Rb6V2O7 (P21/c)

The starting structure is that of Cs6Cr2O7 (P21/c), with Cr replaced by V, and Cs replaced by Rb.

Method
VASP relaxed the atoms and the lattice in PBE+U, with PBE PAW potentials (O, V_pv, Rb_sv), a 520 eV cutoff, Gaussian smearing of 0.05 eV, U = 3.25 eV on V d and 4×3×2 k-points along the computed cell's own vectors. r2SCAN was run once at that geometry, with no U, from the same starting spins. The spins are collinear and spin–orbit coupling is left out, so no moment has an orbital part. An atom's moment is the part within a sphere round it, so the atoms' moments needn't add up to the cell's. In a test, such moments on V to Ni lay typically 0.2 to 0.4 μB from measured ordered moments. In a test, a search of spin orders like the one below ended with antiparallel spins for three in four known antiferromagnets, and with parallel ones for seven in eight ferromagnets.

Computing times, on virtual CPUs of a shared Intel Xeon server
Method | k-points | Work | Runs | Total CPU time
PBE+U (VASP) | 4×3×2 | 1 cell of 30 atoms, relaxed | 14 | 21 h
r2SCAN (VASP) | 4×3×2 | 1 cell of 30 atoms, fixed geometry | 1 | 3.5 h
A total includes any relaxation, mostly from another method's geometry, and further runs for band edges, spin states, other properties or references, whose cells and meshes can differ.

The PBE+U formation energy is against the pure elements, each relaxed by the same method but with no U on V. It includes the fitted corrections of Wang et al. (2021) that the Materials Project uses: −0.687 eV for each O and −1.700 eV for each V. In a test on known compounds, such values lay typically 0.05 eV per atom from measured enthalpies, and over 0.18 in one case of ten. It doesn't show whether the crystal is stable against other compounds.

Structure
The crystal is monoclinic (P21/c). Its 30-atom cell in extended XYZ format, in Å:
30
Lattice="6.9596 0 0.0656 0 9.5864 0 -6.7212 0 9.757" pbc="T T T"
O 0 0 0
O -3.361 4.793 4.879
O -0.275 8.653 2.961
O 3.874 3.86 1.983
O 0.514 0.934 6.861
O -3.636 5.727 7.84
O 6.432 6.818 0.775
O -2.833 2.025 4.169
O -6.193 2.769 9.048
O 3.071 7.562 5.653
O 2.189 8.126 1.397
O 1.41 3.333 3.547
O -1.95 1.46 8.426
O -1.172 6.254 6.276
V 3.208 3.467 3.633
V -0.153 1.326 8.511
V 0.391 8.261 1.311
V -2.969 6.119 6.19
Rb -0.814 1.982 2.139
Rb 4.413 6.775 2.805
Rb 1.052 7.605 7.684
Rb -4.175 2.812 7.017
Rb 1.718 5.039 0.522
Rb 1.881 0.246 4.422
Rb -1.48 4.548 9.301
Rb -1.642 9.341 5.4
Rb 0.945 6.226 4.237
Rb 2.654 1.433 0.707
Rb -0.706 3.36 5.586
Rb -2.416 8.154 9.116

Spin moments in μB, in the same order of atoms:
PBE+U: 0.00 0.00 0.00 0.00 0.00 0.00 0.01 −0.01 −0.01 0.01 0.02 −0.02 −0.02 0.02 0.94 0.94 −0.94 −0.94 0.00 0.00 0.00 0.00 0.00 0.00 0.00 0.00 0.00 0.00 0.00 0.00
r2SCAN: 0.00 0.00 −0.01 0.01 0.01 −0.01 0.00 0.00 0.00 0.00 0.02 −0.02 −0.02 0.02 0.87 0.87 −0.87 −0.87 0.00 0.00 0.00 0.00 0.00 0.00 0.00 0.00 0.00 0.00 0.00 0.00

Results
Property | Method and value
Net spin moment of the 30-atom cell | PBE+U gives 0.00 μB, r2SCAN gives 0.01 μB
Formation energy | PBE+U gives −2.078 eV/atom
Volume | PBE+U gives 21.84 Å³ per atom

In PBE+U the state given has antiparallel spins that cancel, and a gap at the computed k-points. Its spins started with sizes of 3 μB on V. The crystal was first relaxed from a start with parallel spins, and two other patterns of signs were then tried at that geometry. The lower lay 116 meV per atom of V below the first state, so it was relaxed in its turn and is the one given. The first had parallel spins, with a net moment of 4.00 μB for this cell. An order that wasn't tried may lie lower. The relaxation kept the symmetry of the atoms and their starting spins. Any distortions of under 0.02 Å were then averaged out.